Zr2CoSi2 (C2/m)

The starting structure is Materials Project mp-4022.

Method
VASP relaxed the atoms and the lattice in PBE, with PBE PAW potentials (Si, Co, Zr_sv), a 520 eV cutoff, Gaussian smearing of 0.1 eV and 8×8×3 k-points along the computed cell's own vectors. The spins are collinear and spin–orbit coupling is left out, so no moment has an orbital part. An atom's moment is the part within a sphere round it, so the atoms' moments needn't add up to the cell's.

Computing times, on virtual CPUs of a shared Intel Xeon server
Method | k-points | Work | Runs | Total CPU time
PBE (VASP) | 8×8×3 | 1 cell of 10 atoms, relaxed | 6 | 4.5 h
A total includes any relaxation, mostly from another method's geometry, and further runs for band edges, spin states, other properties or references, whose cells and meshes can differ.

The PBE formation energy is against the pure elements, each relaxed by the same method, and has no fitted corrections. In a test on known compounds, such values lay typically 0.05 eV per atom from measured enthalpies, and over 0.18 in one case of ten. It doesn't show whether the crystal is stable against other compounds.

Results
Property | Method and value
Net spin moment of the 10-atom cell | PBE gives 0.00 μB
Formation energy | PBE gives −0.905 eV/atom
Volume | PBE gives 16.06 Å³ per atom

In PBE the state given has no atom with a moment of 0.1 μB or more, and no gap or one of under 0.1 eV. Its spins started with sizes of 2.5 μB on Co. The crystal was first relaxed from a start with parallel spins, and two other patterns of signs were then tried at that geometry. Both ended with much the same moments as the first. An order that wasn't tried may lie lower. The relaxation kept the symmetry of the atoms and their starting spins. Any distortions of under 0.02 Å were then averaged out.

Structure
The crystal is monoclinic (C2/m). Its 10-atom cell in fractional coordinates:
a, b, c = 5.336, 5.336, 9.463 Å; α, β, γ = 116.42°, 116.42°, 42.73°
Si 0.3565 0.3565 0.4301
Si 0.6435 0.6435 0.5699
Si 0.4874 0.4874 0.1233
Si 0.5126 0.5126 0.8767
Co 0.7227 0.7227 0.3738
Co 0.2773 0.2773 0.6262
Zr 0.1879 0.1879 0.1021
Zr 0.8121 0.8121 0.8979
Zr 0.0022 0.0022 0.6752
Zr 0.9978 0.9978 0.3248

Spin moments in μB, in the same order of atoms:
PBE: 0.00 0.00 0.00 0.00 0.00 0.00 0.00 0.00 0.00 0.00